Crystal record: YScTa2Ir4SbP3 (Pm)

This crystal was built from YNbIr2Sb2 (Pmn21) by replacing Nb by Ta, then making a 1 + 1 superlattice of Y and Sc (100) planes ({110} on the underlying cubic axes), then replacing 75% of the Sb by P in an ordered pattern.

How was it computed?
We optimised the atoms and lattice with plane-wave HSE06 in VASP, keeping the symmetry. For comparison we relaxed it with r2SCAN (VASP) and the machine-learned potential PET-OMAD-S.

Computing times, on virtual CPUs of a shared Intel Xeon server
Method | k-points | One run
HSE06 (VASP) | 4×3×2 | 13 min on 16 CPUs
r2SCAN (VASP) | 6×4×3 | 4.9 min on 2 CPUs
TPSS (VASP) | 6×4×3 | 8.2 min on 1 CPU
MVS (VASP) | 6×4×3 | 7.8 min on 1 CPU
HSE03 (VASP) | 3×2×2 | 5.9 min on 8 CPUs
PET-OMAD-S | n/a | under 1 s on 1 CPU
One run is the wall time to compute the 12-atom cell from scratch, at fixed geometry with those k-points, plus any analysis of its bands, orbitals and charges, which differs between methods. Semilocal runs correct the energies, forces and stresses of HSE06 (VASP) for a coarse k-mesh, and a single run's time leaves them out.

Spin-orbit coupling is left out of the properties listed below, though the crystal holds Ir and Sb. The formation energy's elemental references include orthorhombic P. The HSE06 k-mesh is coarse, which can put its gap about 0.05 eV off.

What does the calculation predict?
Method | Band gap (eV) | Formation energy (eV/atom) | Volume per atom (Å³) | Bulk modulus (GPa)
HSE06 | 1.04 | −0.941 | 18.42 | n/a
r2SCAN | 0.54 | −0.858 | 18.68 | n/a
PET-OMAD-S | n/a | −0.702 | 18.37 | 155

In HSE06 the gap is nearly direct.

What is known of its stability?
At 0 K, PET-OMAD-S finds no imaginary vibration at the zone centre. Its HSE06 energy of mixing from YScTa2Ir4Sb4 and YScTa2Ir4P4 in the Pm structure is +25 meV/atom.

Where are the atoms?
The crystal is monoclinic (Pm). Its primitive cell in POSCAR format:
YScTa2Ir4SbP3
1.0
0 0 -4.2784
0.0054 -6.0224 0
-8.5807 0.0076 0
Sc Y Ta Sb P Ir
1 1 2 1 3 4
Direct
0 0.008 0.8738
0.5 0.5091 0.1329
0 0.9977 0.38
0.5 0.5078 0.6174
0 0.5016 0.8743
0.5 0.0068 0.1235
0 0.5027 0.3758
0.5 0.0136 0.6277
0 0.2647 0.6063
0.5 0.77 0.3933
0 0.2243 0.1447
0.5 0.7629 0.8502